Relaxed structures: GeO2

One point defect at a time was put into strained GeO2: O vacancy; Ge vacancy; O interstitial. The perfect cell has 24 atoms. Its lattice was held, and the atoms relaxed.

GeO2 (P42/mnm), under -0.5% of biaxial strain in the (001) plane, relaxed in PBEsol (VASP):
{"group": "P4_2/mnm", "cell": {"a": 4.405, "c": 2.896}, "sites": [["Ge", "2a", 0, 0, 0], ["O", "4g", 0.1941, 0.1941, 0.5]]}

A neutral O vacancy in GeO2 (P42/mnm), under -0.5% of biaxial strain in the (001) plane, 24-atom cell, relaxed in PBEsol (VASP):
{"group": "Imm2", "cell": {"a": 6.229, "b": 11.583, "c": 6.229}, "sites": [["Ge", "2a", 0, 0, 0.9943], ["Ge", "2b", 0, 0.5, 0.0016], ["Ge", "4d", 0, 0.1192, 0.487], ["Ge", "4d", 0, 0.2503, 0.997], ["Ge", "4d", 0, 0.3741, 0.5037], ["O", "2a", 0, 0, 0.7007], ["O", "2b", 0, 0.5, 0.3077], ["O", "2b", 0, 0.5, 0.6947], ["O", "4d", 0, 0.2457, 0.6915], ["O", "4d", 0, 0.2529, 0.3038], ["O", "8e", 0.1935, 0.1242, 0.0122], ["O", "8e", 0.1935, 0.376, 0.9952]]}

A neutral O interstitial in GeO2 (P42/mnm), under -0.5% of biaxial strain in the (001) plane, 24-atom cell, relaxed in PBEsol (VASP):
25
Lattice="-4.4049 4.4049 0 4.4049 4.4049 0 0 -4.4049 -5.7914" pbc="T T T"
Ge -4.298 0.059 -5.783
O -0.945 2.866 -5.409
O 0.831 -0.919 -4.375
O 3.542 0.857 -4.395
Ge 2.172 2.206 -4.395
O -0.908 0.752 -4.32
Ge -2.244 2.125 -4.265
O 0.958 3.644 -4.297
O 1.31 1.273 -3.004
O 3.044 2.977 -2.959
Ge -0.054 -0.087 -2.908
O -1.447 3.072 -2.887
Ge -0.098 4.406 -2.918
O -3.1 1.314 -2.844
Ge 2.06 2.122 -1.591
O -0.735 0.963 -1.476
O 0.629 3.469 -1.544
O -0.924 5.29 -1.454
Ge -2.203 2.174 -1.443
O -3.583 3.535 -1.442
O 2.524 3.485 -0.528
O -1.399 3.055 -0.021
Ge -0.033 4.379 -0.026
O 1.3 5.74 -0.022
O -3.008 5.764 -0.003
